Relaxed structures: CuAlO2

In strained CuAlO2, one Al atom in 8 was replaced by Mg, Ga or Hg. All runs used one cell of 32 atoms, in which the atoms and the lattice normal to the strained plane relaxed.

CuAlO2 (P63/mmc), under -1% of biaxial strain in the (0001) plane, relaxed in PBEsol (VASP):
{"group": "P6_3/mmc", "cell": {"a": 2.821, "c": 11.322}, "sites": [["Al", "2a", 0, 0, 0], ["Cu", "2d", "1/3", "2/3", 0.75], ["O", "4f", "1/3", "2/3", 0.586]]}

Mg substituting for Al in CuAlO2 (P63/mmc), under -1% of biaxial strain in the (0001) plane, 1 in 8, spin-polarized, relaxed in PBEsol (VASP):
{"group": "P-3m1", "cell": {"a": 5.642, "c": 11.302}, "sites": [["Al", "1b", 0, 0, 0.5], ["Al", "3e", 0, 0.5, 0], ["Al", "3f", 0, 0.5, 0.5], ["Cu", "2d", "1/3", "2/3", 0.7501], ["Cu", "6i", 0.1698, 0.3395, 0.2492], ["Mg", "1a", 0, 0, 0], ["O", "2d", "1/3", "2/3", 0.586], ["O", "2d", "1/3", "2/3", 0.9115], ["O", "6i", 0.1666, 0.3331, 0.4138], ["O", "6i", 0.1746, 0.3493, 0.0889]]}

Ga substituting for Al in CuAlO2 (P63/mmc), under -1% of biaxial strain in the (0001) plane, 1 in 8, relaxed in PBEsol (VASP):
{"group": "P-3m1", "cell": {"a": 5.642, "c": 11.364}, "sites": [["Al", "1b", 0, 0, 0.5], ["Al", "3e", 0, 0.5, 0], ["Al", "3f", 0, 0.5, 0.5], ["Cu", "2d", "1/3", "2/3", 0.7497], ["Cu", "6i", 0.168, 0.3359, 0.2511], ["Ga", "1a", 0, 0, 0], ["O", "2d", "1/3", "2/3", 0.586], ["O", "2d", "1/3", "2/3", 0.9134], ["O", "6i", 0.1667, 0.3333, 0.4144], ["O", "6i", 0.1717, 0.3434, 0.088]]}

Hg substituting for Al in CuAlO2 (P63/mmc), under -1% of biaxial strain in the (0001) plane, 1 in 8, spin-polarized, relaxed in PBEsol (VASP):
{"group": "P-3m1", "cell": {"a": 5.642, "c": 11.49}, "sites": [["Al", "1b", 0, 0, 0.5], ["Al", "3e", 0, 0.5, 0], ["Al", "3f", 0, 0.5, 0.5], ["Cu", "2d", "1/3", "2/3", 0.7496], ["Cu", "6i", 0.1733, 0.3466, 0.2546], ["Hg", "1a", 0, 0, 0], ["O", "2d", "1/3", "2/3", 0.5862], ["O", "2d", "1/3", "2/3", 0.9129], ["O", "6i", 0.1666, 0.3332, 0.4157], ["O", "6i", 0.188, 0.3761, 0.0961]]}
